Computed properties of Tl2AlGaSe4 (I-42m)

This crystal was derived from TlGaSe2 (I4/mcm) by replacing 50% of the Ga by Al in an ordered pattern.

Structure relaxed by PBEsol in the program GPAW. Also run on that structure: G0W0@HSE06 (VASP). Relaxed separately: the machine-learned potential MACE-MPA-0.

Computing times, on virtual CPUs of a shared AMD EPYC server
Method | k-points | One run
PBEsol (GPAW) | 5×5×5 | 2.3 min on 2 CPUs
r2SCAN+rVV10 (VASP) | 5×5×5 | not given
MS0 (VASP) | 5×5×5 | not given
PBEsol0 (VASP) | 3×3×3 | not given
HSE06 (VASP) | 3×3×3 | not given
G0W0@HSE06 (VASP) | 2×2×2 | not given
evGW0@r2SCAN (VASP) | 2×2×2 | not given
MACE-MPA-0 | n/a | under 1 s on 1 CPU
One run is the wall time to compute the 8-atom cell from scratch, at fixed geometry with those k-points, plus any analysis of its bands, orbitals and charges, which differs between methods. Semilocal runs correct the energies, forces and stresses of PBEsol0 (VASP) and HSE06 (VASP) for a coarse k-mesh, and a single run's time leaves them out.

The G0W0@HSE06 gap is rough, as its basis and k-mesh aren't fully converged. Spin-orbit coupling is left out of the properties listed below, though the crystal holds Tl.

Property | Method and value
Band gap (eV) | PBEsol gives 0.25, G0W0@HSE06 gives 1.24
Formation energy (eV/atom) | PBEsol gives −0.615, MACE-MPA-0 gives −0.670
Volume per atom (Å³) | PBEsol gives 25.21, MACE-MPA-0 gives 27.81
Bulk modulus (GPa) | PBEsol gives 34
Shear modulus (GPa) | PBEsol gives 17
Debye temperature from elasticity (K) | PBEsol gives 179

The PBEsol gap is so narrow that the bands may be crossed or inverted. The self-consistent evGW0@r2SCAN in the program VASP gives a band gap of 1.23 eV. BLYP in the program VASP disagrees on the volume per atom, giving 30.52 Å³.

At 0 K, PBEsol finds no imaginary vibration at the zone centre, though BLYP in the program VASP finds it unstable, with imaginary vibration at the zone centre (down to 30i cm⁻¹).

data_Tl2AlGaSe4
_symmetry_space_group_name_H-M 'I-42m'
_symmetry_Int_Tables_number 121
_cell_length_a 7.964
_cell_length_b 7.964
_cell_length_c 6.358
_cell_angle_alpha 90
_cell_angle_beta 90
_cell_angle_gamma 90
loop_
_atom_site_label
_atom_site_fract_x
_atom_site_fract_y
_atom_site_fract_z
Al1 0 0 0.5
Ga1 0 0 0
Se1 0.3359 0.3359 0.2474
Tl1 0 0.5 0

Al has 4 Se at 2.43 Å; Ga has 4 Se at 2.45 Å.